Relaxed structures: MgCd2Zn3O6

A uniaxial stress strained MgCd2Zn3O6 along [001]. Positive strain is tensile. Indices refer to the conventional cell of the ordered crystal (Cm). The atoms and the rest of the lattice relaxed, so that the only stress is the imposed one.

MgCd2Zn3O6 (Cm), relaxed in PBEsol (VASP):
{"group": "Cm", "cell": {"a": 12.367, "b": 3.336, "c": 7.984, "beta": 105.48}, "sites": [["Cd", "2a", 0.064, 0.5, 0.1163], ["Cd", "2a", 0.3896, 0.5, 0.7705], ["Mg", "2a", 0.1143, 0.5, 0.7106], ["O", "2a", 0.0253, 0, 0.6433], ["O", "2a", 0.0686, 0, 0.2903], ["O", "2a", 0.1902, 0.5, 0.9691], ["O", "2a", 0.2285, 0.5, 0.5779], ["O", "2a", 0.3444, 0, 0.3207], ["O", "2a", 0.3967, 0, 0.9446], ["Zn", "2a", 0.2216, 0, 0.4437], ["Zn", "2a", 0.2776, 0, 0.0611], ["Zn", "2a", 0.4399, 0.5, 0.3913]]}

MgCd2Zn3O6 (Cm), -3% uniaxial strain along [001], relaxed in PBEsol (VASP):
{"group": "Cm", "cell": {"a": 12.525, "b": 3.365, "c": 7.745, "beta": 104.93}, "sites": [["Cd", "2a", 0.0617, 0.5, 0.1121], ["Cd", "2a", 0.3866, 0.5, 0.7662], ["Mg", "2a", 0.1136, 0.5, 0.711], ["O", "2a", 0.0272, 0, 0.6487], ["O", "2a", 0.069, 0, 0.2891], ["O", "2a", 0.193, 0.5, 0.973], ["O", "2a", 0.2268, 0.5, 0.5751], ["O", "2a", 0.3478, 0, 0.3262], ["O", "2a", 0.396, 0, 0.9432], ["Zn", "2a", 0.2208, 0, 0.4412], ["Zn", "2a", 0.2774, 0, 0.0619], ["Zn", "2a", 0.4407, 0.5, 0.3916]]}

MgCd2Zn3O6 (Cm), -1.5% uniaxial strain along [001], relaxed in PBEsol (VASP):
{"group": "Cm", "cell": {"a": 12.445, "b": 3.35, "c": 7.864, "beta": 105.17}, "sites": [["Cd", "2a", 0.0629, 0.5, 0.1143], ["Cd", "2a", 0.388, 0.5, 0.7684], ["Mg", "2a", 0.1139, 0.5, 0.7109], ["O", "2a", 0.0262, 0, 0.6459], ["O", "2a", 0.0689, 0, 0.2898], ["O", "2a", 0.1917, 0.5, 0.9709], ["O", "2a", 0.2276, 0.5, 0.5766], ["O", "2a", 0.3461, 0, 0.3234], ["O", "2a", 0.3964, 0, 0.944], ["Zn", "2a", 0.2212, 0, 0.4425], ["Zn", "2a", 0.2775, 0, 0.0615], ["Zn", "2a", 0.4403, 0.5, 0.3914]]}

MgCd2Zn3O6 (Cm), +1.5% uniaxial strain along [001], relaxed in PBEsol (VASP):
{"group": "Cm", "cell": {"a": 12.291, "b": 3.321, "c": 8.104, "beta": 105.83}, "sites": [["Cd", "2a", 0.0648, 0.5, 0.1181], ["Cd", "2a", 0.3913, 0.5, 0.7723], ["Mg", "2a", 0.1149, 0.5, 0.7106], ["O", "2a", 0.0245, 0, 0.6412], ["O", "2a", 0.0683, 0, 0.2907], ["O", "2a", 0.1887, 0.5, 0.9676], ["O", "2a", 0.2294, 0.5, 0.579], ["O", "2a", 0.3429, 0, 0.3184], ["O", "2a", 0.3966, 0, 0.9448], ["Zn", "2a", 0.222, 0, 0.4446], ["Zn", "2a", 0.2776, 0, 0.0608], ["Zn", "2a", 0.4396, 0.5, 0.3913]]}

MgCd2Zn3O6 (Cm), +3% uniaxial strain along [001], relaxed in PBEsol (VASP):
{"group": "Cm", "cell": {"a": 12.211, "b": 3.309, "c": 8.224, "beta": 106.27}, "sites": [["Cd", "2a", 0.0656, 0.5, 0.1198], ["Cd", "2a", 0.3933, 0.5, 0.7741], ["Mg", "2a", 0.1157, 0.5, 0.7105], ["O", "2a", 0.024, 0, 0.6393], ["O", "2a", 0.0679, 0, 0.2909], ["O", "2a", 0.1869, 0.5, 0.9664], ["O", "2a", 0.2303, 0.5, 0.58], ["O", "2a", 0.3413, 0, 0.3162], ["O", "2a", 0.3963, 0, 0.9448], ["Zn", "2a", 0.2225, 0, 0.4456], ["Zn", "2a", 0.2774, 0, 0.0604], ["Zn", "2a", 0.4394, 0.5, 0.3913]]}

MgCd2Zn3O6 (Cm), +3% uniaxial strain along [001], other dimensions held, relaxed in PBEsol (VASP):
{"group": "Cm", "cell": {"a": 12.394, "b": 3.336, "c": 8.224, "beta": 105.92}, "sites": [["Cd", "2a", 0.0641, 0.5, 0.1182], ["Cd", "2a", 0.3911, 0.5, 0.7722], ["Mg", "2a", 0.1151, 0.5, 0.7108], ["O", "2a", 0.0238, 0, 0.6409], ["O", "2a", 0.0688, 0, 0.2908], ["O", "2a", 0.188, 0.5, 0.9684], ["O", "2a", 0.2295, 0.5, 0.5796], ["O", "2a", 0.3428, 0, 0.3178], ["O", "2a", 0.3965, 0, 0.9444], ["Zn", "2a", 0.2221, 0, 0.4443], ["Zn", "2a", 0.2781, 0, 0.0605], ["Zn", "2a", 0.4405, 0.5, 0.3916]]}
